Crystal record: PtNiCu2 (I-4m2)

The starting structure is a calculated one from the Alexandria database (agm003177874).

PBEsol: plane-wave DFT (our DFT code), gave the structure
PET-OMat-S: machine-learned potential, relaxed for itself
r2SCAN: meta-GGA DFT (VASP), at the PBEsol geometry
MN15-L: meta-GGA DFT (VASP), at the PBEsol geometry

Computing times, on virtual CPUs of a shared AMD EPYC server
Method | k-points | One run
PBEsol (our DFT code) | 13×13×13 | 58 s on 1 CPU
r2SCAN (VASP) | 13×13×13 | not given
MN15-L (VASP) | 13×13×13 | not given
HSE06 (our DFT code) | 12×12×12 | 67 s on 8 CPUs
PET-OMat-S | n/a | under 1 s on 1 CPU
PBEsol+DMFT (w2dynamics) | 10×10×10 | not given
One run is the wall time to compute the 4-atom cell from scratch, at fixed geometry with those k-points, plus any analysis of its bands, orbitals and charges, which differs between methods. DMFT's k-points and times are for primitive cells, which can have fewer atoms, and one run covers its bands and all the iterations of its loop.

The properties listed below are for a state with no moment on Ni. MN15-L is a nonseparable meta-GGA of the Minnesota family, fitted mostly to molecules. The density of states is a broadened average over interpolated bands, and can be 20% or more from the value at the Fermi level itself. A review of the runs doubts the density of states, as the average over energy may be far from the value at the Fermi level itself, and can even change the other way.

{"space_group": "I-4m2 (No. 119)", "abc_angstrom": [3.671, 3.671, 7.181], "angles": [90, 90, 90], "sites": [["Ni", "2a", 0, 0, 0], ["Cu", "2b", 0, 0, 0.5], ["Cu", "2c", 0, 0.5, 0.25], ["Pt", "2d", 0.5, 0, 0.25]]}

Property | Method and value
Formation energy (eV/atom) | PBEsol gives −0.062, PET-OMat-S gives −0.077
Bulk modulus (GPa) | PBEsol gives 213, PET-OMat-S gives 181
Density of states within 0.4 eV of E_F (states/eV per atom) | PBEsol gives 1.19, r2SCAN gives 1.08, MN15-L gives 1.06
Shear modulus (GPa) | PBEsol gives 70, PET-OMat-S gives 62

The hybrid HSE06 in our DFT code disagrees on the density of states within 0.4 eV of E_F, giving 0.57 states/eV per atom.

At 0 K, PBEsol finds no imaginary vibration at the zone centre.